Relaxed structures: Hf2VSe3Te3

In Hf2VSe3Te3, every Hf atom was replaced by Ti, Zr or Sn. Each began in the structure of Hf2VSe3Te3, and the atoms and the lattice relaxed within its symmetry.

Ti2VSe3Te3 (P3m1), held on the lattice of Hf2VSe3Te3, spin-polarized, relaxed in PBE+D3(BJ) (GPAW):
{"group": "P3m1", "cell": {"a": 3.696, "c": 18.861}, "sites": [["Se", "1b", "1/3", "2/3", 0.4229], ["Se", "1b", "1/3", "2/3", 0.7495], ["Se", "1c", "2/3", "1/3", 0.9057], ["Te", "1b", "1/3", "2/3", 0.076], ["Te", "1c", "2/3", "1/3", 0.2525], ["Te", "1c", "2/3", "1/3", 0.5861], ["Ti", "1a", 0, 0, 0.3487], ["Ti", "1a", 0, 0, 0.9798], ["V", "1a", 0, 0, 0.6789]]}
